Computed properties of ZrZnP (P-62m)

This crystal was derived from ZrCoP (P-62m; itself made from HfRuAs by substitution) by replacing Co by Zn.

How was it computed?
GPAW relaxed the cell in PBE, with GPAW's PBE PAW data sets, plane waves to 650 eV, Gaussian smearing of 0.1 eV. A copy was also relaxed with the machine-learned potential SevenNet-l3i5.

Computing times, on virtual CPUs of a shared server
Method | k-points | One run
PBE (GPAW) | 6×6×8 | 91 s on 4 CPUs
revTPSS (VASP) | 6×6×8 | not given
SevenNet-l3i5 | n/a | under 1 s on 1 CPU
One run is the wall time to compute the 9-atom cell from scratch, at fixed geometry with those k-points, plus any analysis of its bands, orbitals and charges, which differs between methods.

The density of states is a broadened average over interpolated bands, and can be 20% or more from the value at the Fermi level itself. The formation energy's elemental references include orthorhombic P.

Where are the atoms?
The crystal is hexagonal (P-62m). Its primitive cell in POSCAR format:
ZrZnP
1.0
6.734 0 0
-3.367 5.8318 0
0 0 3.7129
P Zn Zr
3 3 3
Direct
0.6667 0.3333 0
0.3333 0.6667 0
0 0 0.5
0.7381 0.7381 0
0.2619 0 0
0 0.2619 0
0.3856 0.3856 0.5
0.6144 0 0.5
0 0.6144 0.5

What does the calculation predict?
Property | Method and value
Formation energy (eV/atom) | PBE gives −0.639, SevenNet-l3i5 gives −0.654
Volume per atom (Å³) | PBE gives 16.20, SevenNet-l3i5 gives 16.52
Bulk modulus (GPa) | SevenNet-l3i5 gives 126
Density of states at E_F (states/eV per atom) | PBE gives 0.57

It has no band gap in PBE, and the states at the Fermi level are mainly Zr d.

What is known of its stability?
At 0 K, SevenNet-l3i5 finds no imaginary vibration in a supercell of 72 atoms.